Relaxed structures from a DFT study of W on Mg's site in MgF2 (P42/mnm)

They can include metastable forms and reference structures, such as a clean host or a free molecule. Learned potentials proposed many of the starting structures, and made any amorphous part.

A periodic cell (F52Mg25W, charge +4), relaxed in r2SCAN:
78
Lattice="9.2388 0 -3.0447 0 4.6194 -9.1341 4.6194 9.2388 0" pbc="T T T"
F 8.694 5.175 -10.996
Mg 6.831 7.124 -10.676
F 10.203 8.284 -10.698
F 8.366 10.088 -10.57
F 10.053 12.905 -10.609
Mg 11.402 11.469 -10.531
F 10.592 6.016 -9.174
F 6.105 6.08 -9.199
F 7.958 7.723 -9.201
F 5.597 11.285 -9.154
F 12.406 12.539 -9.186
Mg 4.717 4.774 -9.136
F 1.477 5.693 -9.141
F 3.159 7.745 -9.136
Mg 9.345 9.105 -9.111
Mg 4.415 9.209 -9.15
F 7.229 12.795 -9.128
W 5.125 13.32 -9.134
F 10.612 10.594 -9.043
Mg 9.183 4.668 -8.914
F 5.433 3.682 -7.656
F 5.574 8.471 -7.746
F 8.361 10.081 -7.688
F 12.949 10.228 -7.715
F 3.688 5.538 -7.64
Mg 6.955 7.003 -7.622
F 10.187 8.294 -7.559
F 3.658 10.183 -7.628
Mg 11.526 11.578 -7.579
F 8.253 5.515 -7.505
Mg 2.398 6.987 -7.503
F 0.991 3.626 -7.363
Mg 7.13 11.434 -7.43
F 10.597 5.967 -6.154
F 5.982 6.088 -6.162
Mg 4.627 4.678 -6.09
F 7.862 7.879 -6.11
Mg 9.292 9.217 -6.058
Mg 4.647 9.26 -6.146
F 6.048 10.639 -6.086
F 7.857 3.138 -6.014
F 3.249 3.25 -6.048
Mg 9.203 4.577 -6.023
F 3.245 7.88 -6.047
F 10.709 10.602 -6.026
Mg 11.391 6.84 -4.664
Mg 6.936 6.943 -4.655
F 5.514 3.799 -4.556
F 3.691 5.579 -4.599
Mg 2.317 6.927 -4.555
F 5.543 8.355 -4.628
F 8.361 10.18 -4.574
Mg 2.315 2.311 -4.536
Mg 6.804 2.413 -4.529
F 0.877 3.667 -4.514
F 10.173 3.668 -4.526
F 8.334 5.522 -4.512
F 10.216 8.354 -4.504
F 13.298 9.785 -4.234
Mg 4.558 9.284 -3.266
F 3.26 3.25 -3.073
Mg 4.568 4.714 -3.083
F 6.006 6.059 -3.094
F 7.875 7.851 -3.102
Mg 9.243 9.273 -3.051
F 1.37 1.38 -2.994
F 6.067 1.412 -2.989
F 7.878 3.17 -3.043
Mg 9.272 4.59 -3.04
F 10.653 6.06 -3.02
F 12.731 7.775 -3.031
F 3.226 7.867 -2.98
F 5.628 8.275 -1.775
Mg 7.099 6.799 -1.736
Mg 2.379 2.379 -1.624
F 3.699 0.925 -1.516
F 5.537 3.928 -1.484
F 3.629 5.563 -1.521

A periodic cell (F52Mg25W, charge +2, atomic moments summing to 1.9 μB), relaxed in r2SCAN:
78
Lattice="9.2388 0 -3.0447 0 4.6194 -9.1341 4.6194 9.2388 0" pbc="T T T"
F 10.181 8.291 -10.661
F 10.15 12.931 -10.661
F 8.366 5.49 -10.633
Mg 6.848 6.999 -10.644
F 8.357 10.091 -10.632
Mg 11.456 11.467 -10.582
F 6.036 6.013 -9.151
F 10.633 6.008 -9.17
F 7.86 7.786 -9.151
Mg 4.611 9.271 -9.15
F 12.45 12.477 -9.164
Mg 4.636 4.622 -9.136
F 1.397 6.002 -9.138
F 3.218 7.839 -9.142
Mg 9.264 9.167 -9.111
F 10.618 10.602 -9.08
F 5.988 10.717 -9.141
F 7.796 12.492 -9.146
Mg 9.243 4.612 -8.958
F 5.534 8.352 -7.658
F 12.961 10.191 -7.675
F 0.89 3.735 -7.564
F 5.516 3.704 -7.611
F 3.697 5.542 -7.637
Mg 6.922 6.935 -7.599
F 10.162 8.294 -7.59
F 8.351 10.101 -7.619
F 3.694 10.177 -7.638
Mg 7.021 11.487 -7.613
Mg 11.534 11.557 -7.595
F 8.302 5.513 -7.549
Mg 2.414 7.005 -7.549
F 3.205 3.241 -6.113
F 7.837 3.188 -6.056
Mg 4.61 4.642 -6.1
F 6.007 6.03 -6.094
F 10.618 5.979 -6.131
F 7.855 7.827 -6.085
Mg 9.253 9.216 -6.078
Mg 4.648 9.266 -6.142
F 10.658 10.616 -6.066
F 6.026 10.67 -6.122
Mg 9.215 4.592 -6.036
F 3.245 7.878 -6.046
Mg 2.329 2.3 -4.583
Mg 6.841 2.371 -4.565
F 5.512 3.758 -4.559
F 3.701 5.564 -4.589
Mg 2.312 6.929 -4.567
Mg 6.94 6.922 -4.58
Mg 11.45 6.853 -4.628
F 5.561 8.345 -4.629
F 12.972 10.123 -4.613
F 8.347 10.153 -4.567
F 0.903 3.667 -4.503
F 10.169 3.68 -4.539
F 8.328 5.505 -4.52
F 10.166 8.316 -4.541
Mg 4.62 9.244 -3.219
F 3.245 3.255 -3.099
Mg 4.599 4.691 -3.066
F 1.413 1.38 -3.014
F 6.067 1.366 -3.032
F 7.875 3.139 -3.037
Mg 9.252 4.587 -3.028
F 10.644 6.018 -3.036
F 6.003 6.072 -3.027
F 7.827 7.844 -3.027
F 3.229 7.85 -3.009
F 12.466 7.856 -3.04
Mg 9.227 9.235 -3.043
Mg 2.408 2.391 -1.598
F 3.713 0.927 -1.517
F 5.505 3.767 -1.546
F 3.682 5.565 -1.517
Mg 7.014 6.858 -1.534
F 5.498 8.367 -1.545
W 4.621 9.233 -0.001

A periodic cell (F52Mg25W, atomic moments summing to 1.9 μB), relaxed in r2SCAN:
78
Lattice="9.2388 0 -3.0447 0 4.6194 -9.1341 4.6194 9.2388 0" pbc="T T T"
Mg 6.926 6.923 -10.65
F 10.152 8.326 -10.64
F 8.328 10.144 -10.648
Mg 11.507 11.515 -10.627
F 10.145 12.944 -10.648
F 8.314 5.543 -10.443
Mg 4.633 9.255 -9.152
W 0.002 4.619 -9.125
Mg 4.616 4.629 -9.132
F 5.999 6.032 -9.123
F 10.652 6.034 -9.117
F 1.49 6.086 -9.132
F 7.824 7.849 -9.122
F 3.244 7.862 -9.136
Mg 9.223 9.23 -9.121
F 6.03 10.643 -9.139
F 10.617 10.627 -9.115
F 12.44 12.449 -9.118
F 7.848 12.461 -9.137
Mg 9.238 4.619 -9.016
F 12.946 10.161 -7.673
F 5.526 3.714 -7.615
F 3.714 5.538 -7.601
Mg 6.922 6.932 -7.607
Mg 2.349 6.966 -7.584
F 5.531 8.336 -7.63
F 10.146 8.326 -7.607
F 8.322 10.148 -7.608
F 3.705 10.157 -7.628
Mg 11.534 11.549 -7.602
Mg 6.936 11.561 -7.615
F 8.318 5.53 -7.547
F 0.936 3.708 -7.397
F 3.246 3.212 -6.084
F 7.825 3.225 -6.085
Mg 4.629 4.619 -6.088
F 6.019 6.019 -6.087
F 10.628 5.999 -6.102
F 7.844 7.838 -6.092
F 3.235 7.857 -6.077
Mg 9.234 9.239 -6.091
Mg 4.634 9.254 -6.13
F 6.039 10.632 -6.092
F 10.618 10.645 -6.094
Mg 9.229 4.603 -6.049
F 12.929 10.147 -4.78
Mg 2.329 2.309 -4.577
Mg 6.928 2.296 -4.562
F 5.541 3.709 -4.571
F 10.157 3.7 -4.55
F 3.717 5.532 -4.571
Mg 2.312 6.929 -4.567
Mg 6.941 6.925 -4.572
Mg 11.513 6.891 -4.594
F 5.546 8.327 -4.632
F 10.148 8.319 -4.577
F 8.337 10.143 -4.563
F 0.917 3.697 -4.506
F 8.332 5.521 -4.549
Mg 4.625 9.238 -3.165
F 1.423 1.408 -3.06
F 3.246 3.23 -3.064
Mg 4.64 4.627 -3.057
F 6.039 6.009 -3.056
F 3.211 7.824 -3.061
F 7.863 7.826 -3.055
F 6.015 1.396 -3.041
F 7.832 3.215 -3.039
Mg 9.23 4.602 -3.026
F 10.619 5.995 -3.042
F 12.372 7.772 -3.048
Mg 9.247 9.229 -3.046
F 5.546 8.317 -1.735
Mg 2.357 2.344 -1.552
F 3.717 0.913 -1.531
F 5.535 3.715 -1.531
F 3.711 5.532 -1.539
Mg 6.936 6.935 -1.527

A periodic cell (F52Mg25W, atomic moments summing to 3.7 μB), relaxed in r2SCAN:
78
Lattice="9.2388 0 -3.0447 0 4.6194 -9.1341 4.6194 9.2388 0" pbc="T T T"
Mg 6.863 6.982 -10.603
F 10.15 8.309 -10.636
F 8.371 10.123 -10.642
Mg 11.5 11.518 -10.618
F 10.156 12.955 -10.63
F 8.159 5.68 -10.189
F 6.025 10.666 -9.151
W 0.003 4.62 -9.133
Mg 4.601 4.634 -9.13
F 10.662 6.014 -9.119
F 1.478 6.08 -9.141
F 5.883 6.11 -9.079
F 3.233 7.862 -9.136
F 7.747 7.957 -9.08
Mg 9.236 9.218 -9.11
Mg 4.622 9.267 -9.144
F 10.628 10.618 -9.107
F 12.459 12.428 -9.113
F 7.828 12.464 -9.15
Mg 9.211 4.641 -9.018
F 5.524 3.712 -7.62
F 3.679 5.518 -7.599
Mg 6.911 6.941 -7.601
Mg 2.346 6.964 -7.582
F 10.141 8.31 -7.603
F 5.514 8.36 -7.616
F 3.698 10.168 -7.629
F 8.353 10.168 -7.595
F 12.951 10.156 -7.648
Mg 6.957 11.539 -7.62
Mg 11.541 11.547 -7.596
F 0.915 3.707 -7.484
F 8.309 5.534 -7.508
F 3.227 3.222 -6.094
F 7.832 3.208 -6.074
Mg 4.621 4.624 -6.095
Mg 9.241 4.593 -6.054
F 6.012 6.017 -6.089
F 10.643 5.991 -6.101
F 7.85 7.841 -6.09
F 3.22 7.866 -6.077
Mg 9.242 9.234 -6.084
Mg 4.622 9.264 -6.124
F 6.03 10.649 -6.104
F 10.636 10.635 -6.084
F 5.555 8.324 -4.67
F 12.948 10.15 -4.694
Mg 2.322 2.311 -4.582
Mg 6.905 2.319 -4.558
F 5.51 3.69 -4.583
F 3.722 5.547 -4.575
F 8.349 5.498 -4.562
Mg 2.312 6.929 -4.567
Mg 6.952 6.916 -4.578
Mg 11.517 6.893 -4.596
F 10.184 8.339 -4.58
F 8.339 10.145 -4.559
F 0.913 3.702 -4.53
F 10.165 3.689 -4.55
Mg 4.652 9.216 -3.16
F 1.405 1.429 -3.064
F 3.236 3.24 -3.072
Mg 4.627 4.64 -3.068
F 6.116 5.902 -3.099
F 7.979 7.748 -3.099
F 3.201 7.843 -3.059
F 6.034 1.393 -3.029
F 7.838 3.192 -3.027
Mg 9.241 4.591 -3.034
F 10.63 5.996 -3.042
F 12.385 7.778 -3.038
Mg 9.261 9.223 -3.048
F 5.703 8.177 -1.988
Mg 2.363 2.339 -1.56
Mg 7 6.875 -1.575
F 3.707 0.902 -1.549
F 5.492 3.734 -1.537
F 3.713 5.548 -1.542

A periodic cell (F52Mg25W, charge -2, atomic moments summing to 3.6 μB), relaxed in r2SCAN:
78
Lattice="9.2388 0 -3.0447 0 4.6194 -9.1341 4.6194 9.2388 0" pbc="T T T"
F 9.222 6.389 -10.87
Mg 7.085 6.793 -10.667
F 10.343 8.529 -10.651
F 8.348 10.116 -10.685
Mg 11.661 11.686 -10.659
F 10.06 12.872 -10.662
F 7.554 4.959 -10.214
Mg 9.172 4.63 -9.187
Mg 4.597 4.687 -9.162
Mg 4.668 9.217 -9.158
Mg 9.299 9.251 -9.164
F 6.062 10.627 -9.176
F 5.83 6.223 -9.063
F 3.296 7.846 -9.149
F 7.89 7.835 -9.123
F 10.627 10.7 -9.145
F 7.897 12.412 -9.13
F 12.64 12.211 -8.994
F 5.591 3.763 -7.661
Mg 2.247 6.869 -7.669
F 3.75 5.525 -7.555
F 8.326 5.547 -7.6
Mg 6.924 6.944 -7.631
F 5.596 8.397 -7.593
F 10.212 8.354 -7.624
F 12.882 10.034 -7.635
F 3.735 10.144 -7.648
F 8.328 10.11 -7.647
Mg 6.935 11.524 -7.618
Mg 11.549 11.518 -7.604
F 5.521 12.782 -7.4
F 3.304 3.168 -6.111
F 7.848 3.244 -6.112
Mg 4.657 4.612 -6.11
Mg 9.274 4.639 -6.122
F 6.051 6.023 -6.09
F 10.661 6.058 -6.095
F 3.256 7.796 -6.125
F 7.869 7.834 -6.107
Mg 4.603 9.248 -6.119
Mg 9.253 9.24 -6.117
F 6.083 10.57 -6.074
F 10.526 10.73 -6.139
F 1.481 5.948 -5.967
F 12.694 10.056 -4.879
Mg 2.34 2.333 -4.599
Mg 6.941 2.318 -4.599
F 0.954 3.743 -4.562
F 5.558 3.713 -4.599
F 10.235 3.807 -4.633
F 3.774 5.495 -4.557
F 8.361 5.545 -4.594
Mg 2.377 6.91 -4.577
Mg 6.957 6.927 -4.584
Mg 11.621 6.935 -4.565
F 5.547 8.303 -4.613
F 10.188 8.335 -4.63
F 8.361 10.133 -4.586
F 1.401 1.398 -3.194
F 6.053 1.416 -3.09
F 3.263 3.195 -3.06
F 7.814 3.305 -3.129
Mg 9.319 4.612 -3.072
F 6.068 6.005 -3.064
F 10.642 6.068 -3.067
F 3.319 7.742 -3.086
F 7.891 7.82 -3.091
F 12.505 7.782 -3.105
Mg 4.633 9.229 -3.095
Mg 9.318 9.218 -3.08
Mg 4.682 4.574 -3.042
F 3.805 0.934 -1.635
F 3.757 5.487 -1.557
F 5.644 8.324 -1.649
Mg 2.304 2.262 -1.506
F 5.636 3.701 -1.546
Mg 7.002 6.912 -1.543
W 0.661 0.525 -0.135

A periodic cell (F52Mg25W, charge -4, atomic moments summing to 1.9 μB), relaxed in r2SCAN:
78
Lattice="9.2388 0 -3.0447 0 4.6194 -9.1341 4.6194 9.2388 0" pbc="T T T"
Mg 7.342 6.169 -10.839
F 8.253 9.995 -10.761
F 10.185 12.917 -10.686
F 10.218 8.371 -10.641
Mg 11.993 12.066 -10.581
F 8.745 6.556 -9.628
F 8.028 12.213 -9.494
F 6.102 5.892 -9.277
Mg 9.246 4.67 -9.212
F 3.097 7.938 -9.196
Mg 4.598 9.231 -9.169
F 5.982 10.577 -9.225
Mg 4.521 4.578 -9.071
F 1.455 6.031 -9.088
Mg 9.105 9.27 -9.118
F 10.568 10.607 -9.063
W 4.626 13.655 -8.867
F 7.829 3.175 -8.75
F 7.483 8.328 -8.777
F 3.098 4.348 -7.669
F 4.221 6.226 -7.668
Mg 6.774 6.92 -7.702
Mg 6.672 11.936 -7.737
F 5.515 3.735 -7.561
Mg 2.379 6.935 -7.575
Mg 11.492 6.943 -7.609
F 10.041 8.321 -7.577
F 12.861 10.104 -7.557
F 3.624 10.236 -7.635
F 8.199 5.502 -7.472
F 5.367 8.396 -7.541
F 8.312 10.369 -7.536
Mg 11.378 11.459 -7.528
Mg 4.432 4.662 -6.168
F 10.53 5.954 -6.172
Mg 9.111 4.54 -6.104
F 7.725 7.826 -6.085
F 12.359 7.793 -6.105
Mg 4.516 9.336 -6.099
Mg 9.049 9.269 -6.109
F 7.753 3.137 -6.038
F 1.747 5.866 -6.038
F 6.007 5.949 -6.047
F 3.113 7.971 -6.006
F 5.949 10.64 -6.043
F 10.523 10.58 -6.01
F 3.336 3.099 -5.726
Mg 11.384 6.782 -4.656
F 12.871 10.115 -4.735
F 10.081 3.625 -4.614
F 5.546 3.709 -4.584
F 8.267 5.44 -4.566
Mg 6.872 6.869 -4.607
F 5.457 8.302 -4.607
F 10.046 8.267 -4.638
Mg 2.209 2.243 -4.527
Mg 6.87 2.255 -4.528
F 0.877 3.696 -4.495
F 3.735 5.568 -4.511
F 8.179 10.007 -4.482
F 12.451 7.613 -3.36
F 10.517 5.941 -3.183
F 5.855 1.362 -3.117
F 7.836 3.104 -3.052
Mg 4.608 4.503 -3.068
F 5.984 5.93 -3.114
F 7.837 7.713 -3.124
Mg 4.556 9.166 -3.064
F 1.333 1.352 -3.013
F 3.161 3.145 -3.02
Mg 9.234 4.51 -3.039
Mg 9.196 9.124 -3.03
F 5.588 8.213 -1.784
F 3.616 5.454 -1.633
Mg 6.888 6.779 -1.603
F 3.646 0.841 -1.513
Mg 2.282 2.271 -1.515
F 5.407 3.668 -1.536

A periodic cell (F52Mg25W, charge -3, atomic moments summing to 2.7 μB), relaxed in r2SCAN:
78
Lattice="9.2388 0 -3.0447 0 4.6194 -9.1341 4.6194 9.2388 0" pbc="T T T"
F 9.013 6.328 -10.705
F 8.376 10.132 -10.695
F 9.969 12.844 -10.684
Mg 7.063 6.757 -10.639
F 10.314 8.479 -10.643
Mg 11.694 11.815 -10.629
F 7.431 4.765 -10.226
Mg 9.174 4.669 -9.252
Mg 4.555 4.703 -9.165
W 0.594 5.171 -9.219
F 3.29 7.852 -9.171
Mg 9.316 9.258 -9.175
F 6.078 10.594 -9.175
F 10.652 10.717 -9.151
F 5.861 6.212 -9.069
F 7.854 7.885 -9.088
Mg 4.642 9.219 -9.147
F 7.901 12.392 -9.124
F 12.719 12.184 -8.93
F 5.624 3.766 -7.687
Mg 2.275 6.805 -7.702
F 8.35 10.115 -7.655
F 8.314 5.56 -7.639
Mg 6.918 6.966 -7.618
F 5.57 8.387 -7.577
F 10.237 8.38 -7.622
F 12.87 10.013 -7.599
F 3.742 10.176 -7.635
Mg 6.944 11.51 -7.631
Mg 11.567 11.51 -7.593
F 3.857 5.559 -7.512
F 5.536 12.735 -7.367
Mg 9.283 4.671 -6.153
F 10.489 10.785 -6.153
F 3.338 3.177 -6.145
F 7.87 3.247 -6.101
Mg 4.712 4.591 -6.105
F 6.095 6.008 -6.078
F 10.653 6.105 -6.122
F 3.269 7.813 -6.13
F 7.876 7.849 -6.106
Mg 4.601 9.271 -6.092
Mg 9.274 9.252 -6.122
F 6.117 10.555 -6.095
F 1.485 5.973 -5.948
F 12.506 9.938 -4.922
F 10.283 3.905 -4.677
Mg 6.983 2.311 -4.579
Mg 2.365 2.374 -4.643
F 5.584 3.704 -4.586
F 0.986 3.79 -4.581
F 3.795 5.48 -4.57
F 8.369 5.562 -4.6
Mg 2.413 6.929 -4.59
Mg 6.957 6.936 -4.576
Mg 11.629 6.942 -4.574
F 5.542 8.292 -4.605
F 10.171 8.33 -4.621
F 8.385 10.153 -4.609
F 6.041 10.623 -3.348
F 6.047 1.42 -3.071
F 3.268 3.195 -3.088
F 7.804 3.328 -3.103
Mg 9.354 4.599 -3.08
F 6.081 5.983 -3.066
F 10.664 6.083 -3.059
F 3.363 7.708 -3.093
F 7.86 7.842 -3.097
F 12.532 7.772 -3.126
Mg 9.288 9.237 -3.089
Mg 4.683 4.558 -3.033
Mg 4.659 9.271 -3.012
F 3.8 0.956 -1.644
F 3.759 5.486 -1.562
F 5.626 8.258 -1.61
Mg 2.178 2.209 -1.528
F 5.622 3.692 -1.532
Mg 7.005 6.9 -1.543

A periodic cell (F52Mg25W, charge -1, atomic moments summing to 1 μB), relaxed in r2SCAN:
78
Lattice="9.2388 0 -3.0447 0 4.6194 -9.1341 4.6194 9.2388 0" pbc="T T T"
Mg 6.969 6.952 -10.663
F 8.322 10.144 -10.667
Mg 11.612 11.614 -10.698
F 10.171 12.965 -10.666
F 10.174 8.369 -10.623
F 8.534 5.846 -10.436
F 6.041 6.02 -9.152
F 10.65 10.669 -9.166
F 7.897 12.427 -9.169
Mg 4.627 4.63 -9.136
Mg 9.267 4.647 -9.117
F 10.689 6.077 -9.066
F 3.243 7.858 -9.13
F 7.784 7.933 -9.091
Mg 4.622 9.248 -9.146
Mg 9.238 9.274 -9.133
F 6.059 10.592 -9.105
F 12.476 12.47 -9.091
W 4.617 13.846 -9.124
F 1.517 6.102 -8.961
F 5.548 3.724 -7.624
F 8.316 5.524 -7.582
F 3.779 5.562 -7.58
Mg 6.923 6.93 -7.618
F 5.503 8.313 -7.603
F 10.14 8.349 -7.613
F 3.723 10.169 -7.623
F 8.328 10.174 -7.614
F 12.947 10.152 -7.634
Mg 11.539 11.539 -7.617
Mg 6.953 11.602 -7.624
Mg 2.376 6.988 -7.534
F 1.253 3.943 -7.388
F 7.829 3.183 -6.07
Mg 4.645 4.601 -6.08
Mg 9.213 4.576 -6.085
F 6.041 6.001 -6.083
F 10.602 5.966 -6.138
F 7.817 7.848 -6.099
Mg 9.211 9.249 -6.101
Mg 4.643 9.273 -6.097
F 6.028 10.668 -6.11
F 10.548 10.685 -6.129
F 3.313 3.159 -6.045
F 3.257 7.881 -6.046
F 12.632 9.926 -4.784
Mg 2.315 2.307 -4.559
Mg 6.906 2.251 -4.556
F 5.533 3.679 -4.567
F 10.139 3.682 -4.56
F 3.72 5.503 -4.567
F 8.356 5.537 -4.577
Mg 2.31 6.926 -4.568
Mg 6.936 6.92 -4.564
Mg 11.476 6.853 -4.649
F 5.543 8.328 -4.599
F 10.079 8.286 -4.604
F 8.307 10.123 -4.553
F 0.911 3.694 -4.544
F 12.338 7.75 -3.238
F 1.38 1.377 -3.07
F 7.805 3.256 -3.078
F 6.073 5.923 -3.088
F 3.17 7.775 -3.11
Mg 4.589 9.198 -3.067
F 5.964 1.423 -3.013
F 3.211 3.182 -3.017
Mg 4.624 4.578 -3.049
Mg 9.241 4.602 -3.034
F 10.62 5.992 -3.048
F 7.821 7.83 -3.03
Mg 9.236 9.218 -3.046
F 5.339 8.02 -1.739
F 3.687 5.48 -1.557
F 3.691 0.887 -1.516
Mg 2.264 2.25 -1.483
F 5.539 3.705 -1.516
Mg 6.895 6.898 -1.519

A periodic cell (F52Mg25W, charge +1, atomic moments summing to 2.9 μB), relaxed in r2SCAN:
78
Lattice="9.2388 0 -3.0447 0 4.6194 -9.1341 4.6194 9.2388 0" pbc="T T T"
F 10.172 8.313 -10.652
F 10.146 12.937 -10.651
F 8.329 5.53 -10.568
Mg 6.888 6.968 -10.641
F 8.344 10.116 -10.641
Mg 11.493 11.499 -10.617
Mg 4.629 4.628 -9.133
F 6.022 6.026 -9.134
F 10.647 6.019 -9.148
F 1.466 6.064 -9.137
F 7.848 7.822 -9.135
F 3.245 7.859 -9.138
Mg 9.256 9.201 -9.12
Mg 4.628 9.269 -9.145
F 10.628 10.62 -9.105
F 6.005 10.698 -9.138
F 7.812 12.487 -9.139
F 12.454 12.467 -9.145
Mg 9.245 4.619 -9.016
F 12.96 10.174 -7.654
F 5.524 3.709 -7.614
F 3.713 5.541 -7.617
F 8.32 5.526 -7.566
Mg 6.929 6.937 -7.602
Mg 2.381 6.982 -7.579
F 10.161 8.313 -7.6
F 5.544 8.352 -7.638
F 8.345 10.127 -7.617
F 3.708 10.166 -7.624
Mg 6.989 11.517 -7.604
Mg 11.543 11.556 -7.606
F 0.922 3.709 -7.524
F 3.229 3.228 -6.094
F 7.836 3.214 -6.078
Mg 4.623 4.634 -6.093
Mg 9.232 4.605 -6.054
F 6.019 6.027 -6.09
F 10.631 5.999 -6.111
F 7.854 7.836 -6.087
F 3.244 7.864 -6.066
Mg 9.251 9.229 -6.085
Mg 4.643 9.258 -6.124
F 10.645 10.635 -6.083
F 6.038 10.65 -6.099
F 12.952 10.154 -4.654
Mg 2.332 2.307 -4.571
Mg 6.885 2.346 -4.573
F 5.529 3.736 -4.561
F 10.167 3.697 -4.554
F 3.713 5.55 -4.578
Mg 2.318 6.932 -4.566
Mg 6.945 6.926 -4.575
Mg 11.494 6.882 -4.598
F 5.554 8.338 -4.611
F 10.16 8.321 -4.56
F 8.35 10.153 -4.564
F 0.915 3.689 -4.523
F 8.33 5.511 -4.54
Mg 4.629 9.244 -3.161
F 3.246 3.243 -3.072
Mg 4.618 4.662 -3.057
F 1.42 1.396 -3.032
F 6.062 1.376 -3.038
F 7.869 3.165 -3.039
Mg 9.247 4.594 -3.033
F 6.025 6.04 -3.042
F 10.63 6.004 -3.04
F 3.227 7.844 -3.03
F 7.851 7.837 -3.043
F 12.408 7.798 -3.04
Mg 9.245 9.235 -3.044
Mg 2.381 2.364 -1.56
F 5.546 8.333 -1.609
F 3.728 0.926 -1.526
F 5.53 3.748 -1.537
F 3.702 5.55 -1.525
Mg 6.986 6.894 -1.536
W 0.007 0.002 -0.002

A periodic cell (F52Mg25W, charge +3, atomic moments summing to 1 μB), relaxed in r2SCAN:
78
Lattice="9.2388 0 -3.0447 0 4.6194 -9.1341 4.6194 9.2388 0" pbc="T T T"
F 8.363 5.485 -10.694
F 10.198 8.268 -10.67
F 10.163 12.928 -10.67
Mg 6.802 7.041 -10.641
F 8.388 10.062 -10.62
Mg 11.409 11.427 -10.536
F 6.036 6.016 -9.16
F 10.627 5.998 -9.199
F 7.868 7.759 -9.162
Mg 4.602 9.284 -9.153
F 7.801 12.488 -9.155
F 12.455 12.485 -9.191
W 0.002 4.619 -9.131
Mg 4.649 4.621 -9.139
F 1.32 5.933 -9.138
F 3.205 7.832 -9.148
Mg 9.279 9.124 -9.1
F 5.987 10.733 -9.146
F 10.614 10.578 -9.038
Mg 9.239 4.616 -8.923
F 0.883 3.75 -7.652
F 3.678 5.542 -7.659
F 5.525 8.357 -7.671
F 12.975 10.212 -7.68
F 5.518 3.704 -7.612
Mg 6.92 6.937 -7.594
F 10.168 8.272 -7.573
F 8.366 10.063 -7.619
F 3.687 10.196 -7.649
Mg 7.076 11.449 -7.625
Mg 11.535 11.559 -7.576
F 8.284 5.497 -7.536
Mg 2.466 7.043 -7.516
F 10.609 5.952 -6.16
Mg 4.664 9.286 -6.153
F 6.025 10.692 -6.151
F 3.192 3.252 -6.135
Mg 4.601 4.653 -6.112
F 5.996 6.04 -6.097
F 7.867 7.817 -6.081
Mg 9.262 9.204 -6.067
F 7.838 3.165 -6.027
Mg 9.2 4.572 -6.026
F 3.254 7.906 -6.018
F 10.671 10.605 -6.043
Mg 11.397 6.814 -4.662
Mg 2.328 2.298 -4.602
Mg 6.787 2.409 -4.553
F 5.496 3.794 -4.56
F 3.695 5.586 -4.605
Mg 2.312 6.929 -4.567
Mg 6.944 6.92 -4.584
F 5.579 8.36 -4.643
F 8.345 10.153 -4.566
F 0.888 3.645 -4.498
F 10.176 3.661 -4.53
F 8.338 5.5 -4.507
F 10.186 8.316 -4.52
F 12.98 10.107 -4.525
Mg 4.624 9.241 -3.256
F 3.249 3.279 -3.14
Mg 4.584 4.733 -3.079
F 1.408 1.372 -2.987
F 6.061 1.369 -3.023
F 7.875 3.125 -3.032
Mg 9.261 4.573 -3.026
F 10.658 6.026 -3.03
F 5.995 6.099 -3.017
F 7.826 7.842 -3.018
F 3.236 7.859 -2.979
F 12.543 7.925 -3.04
Mg 9.214 9.236 -3.039
Mg 2.453 2.431 -1.642
F 5.474 3.796 -1.559
F 3.699 0.929 -1.509
F 3.666 5.59 -1.509
Mg 7.061 6.816 -1.537
F 5.499 8.374 -1.484

A periodic cell (F52Mg25W, charge +4), relaxed in r2SCAN:
78
Lattice="9.2388 0 -3.0447 0 4.6194 -9.1341 4.6194 9.2388 0" pbc="T T T"
F 8.533 5.232 -10.941
F 10.221 8.239 -10.678
Mg 6.81 7.082 -10.647
F 8.379 10.01 -10.58
F 10.105 12.895 -10.647
Mg 11.38 11.417 -10.519
F 6.044 6.034 -9.178
F 7.959 7.664 -9.182
F 12.454 12.495 -9.206
Mg 4.672 4.642 -9.124
F 1.437 5.602 -9.116
F 10.599 6.016 -9.124
F 3.144 7.673 -9.126
Mg 4.386 9.124 -9.138
Mg 9.341 9.062 -9.096
F 5.451 11.532 -9.137
F 7.734 12.427 -9.135
W 4.887 13.383 -9.121
F 10.603 10.574 -9.02
Mg 9.207 4.652 -8.881
F 5.578 8.447 -7.746
F 8.368 10.011 -7.652
F 3.668 10.174 -7.654
F 12.975 10.211 -7.725
F 5.5 3.679 -7.597
F 3.669 5.471 -7.622
Mg 6.945 6.962 -7.612
Mg 11.55 11.556 -7.569
F 8.238 5.467 -7.484
Mg 2.412 6.94 -7.471
F 10.224 8.281 -7.545
F 1.07 3.796 -7.433
Mg 7.303 11.513 -7.446
F 10.608 5.948 -6.153
Mg 4.696 9.285 -6.165
F 6.078 10.719 -6.174
Mg 4.663 4.688 -6.062
F 5.985 6.098 -6.13
F 7.886 7.827 -6.104
Mg 9.295 9.188 -6.053
F 7.885 3.099 -6
F 3.3 3.278 -5.982
Mg 9.21 4.553 -6.003
F 3.291 7.869 -6.046
F 10.705 10.595 -6.018
F 3.738 5.598 -4.558
Mg 11.367 6.801 -4.647
Mg 6.952 6.927 -4.627
F 5.591 8.377 -4.644
F 8.363 10.173 -4.582
Mg 2.336 2.314 -4.54
Mg 6.804 2.408 -4.524
F 10.184 3.63 -4.516
F 0.897 3.657 -4.495
F 5.569 3.847 -4.514
F 8.328 5.479 -4.491
Mg 2.353 6.93 -4.537
F 10.223 8.337 -4.512
F 13.155 9.845 -4.27
Mg 4.596 9.269 -3.283
F 3.293 3.248 -3.057
F 7.918 7.864 -3.146
Mg 9.26 9.279 -3.057
F 1.372 1.392 -3.021
F 6.042 1.419 -2.992
F 7.886 3.112 -3.019
Mg 9.268 4.526 -3.024
Mg 4.612 4.741 -3.039
F 10.631 6.003 -3.011
F 6.037 6.135 -2.974
F 12.478 7.846 -3.032
F 3.274 7.847 -2.938
Mg 7.272 6.88 -1.687
F 5.702 8.436 -1.675
Mg 2.395 2.342 -1.637
F 3.67 0.86 -1.507
F 5.536 3.904 -1.458
F 3.636 5.559 -1.472
